Relaxed structures: TaWS4

Biaxial strain was applied to TaWS4 in the (0001) plane. Positive strain is tensile. The atoms and the rest of the lattice relaxed, so that the only stress is the imposed one.

TaWS4 (P-6m2), relaxed in optB88-vdW (CP2K):
{"group": "P-6m2", "cell": {"a": 3.267, "c": 12.401}, "sites": [["S", "2g", 0, 0, 0.1251], ["S", "2i", "2/3", "1/3", 0.3719], ["Ta", "1b", 0, 0, 0.5], ["W", "1e", "2/3", "1/3", 0]]}

TaWS4 (P-6m2), -1% biaxial strain in the (0001) plane, relaxed in optB88-vdW (CP2K):
{"group": "P-6m2", "cell": {"a": 3.234, "c": 12.447}, "sites": [["S", "2g", 0, 0, 0.1255], ["S", "2i", "2/3", "1/3", 0.3715], ["Ta", "1b", 0, 0, 0.5], ["W", "1e", "2/3", "1/3", 0]]}

TaWS4 (P-6m2), -0.5% biaxial strain in the (0001) plane, relaxed in optB88-vdW (CP2K):
{"group": "P-6m2", "cell": {"a": 3.25, "c": 12.424}, "sites": [["S", "2g", 0, 0, 0.1253], ["S", "2i", "2/3", "1/3", 0.3717], ["Ta", "1b", 0, 0, 0.5], ["W", "1e", "2/3", "1/3", 0]]}

TaWS4 (P-6m2), +0.5% biaxial strain in the (0001) plane, relaxed in optB88-vdW (CP2K):
{"group": "P-6m2", "cell": {"a": 3.283, "c": 12.379}, "sites": [["S", "2g", 0, 0, 0.1249], ["S", "2i", "2/3", "1/3", 0.3721], ["Ta", "1b", 0, 0, 0.5], ["W", "1e", "2/3", "1/3", 0]]}

TaWS4 (P-6m2), +1% biaxial strain in the (0001) plane, relaxed in optB88-vdW (CP2K):
{"group": "P-6m2", "cell": {"a": 3.299, "c": 12.358}, "sites": [["S", "2g", 0, 0, 0.1247], ["S", "2i", "2/3", "1/3", 0.3723], ["Ta", "1b", 0, 0, 0.5], ["W", "1e", "2/3", "1/3", 0]]}

TaWS4 (P-6m2), +1% biaxial strain in the (0001) plane, other dimensions held, relaxed in optB88-vdW (CP2K):
{"group": "P-6m2", "cell": {"a": 3.299, "c": 12.405}, "sites": [["S", "2g", 0, 0, 0.1242], ["S", "2i", "2/3", "1/3", 0.3727], ["Ta", "1b", 0, 0, 0.5], ["W", "1e", "2/3", "1/3", 0]]}
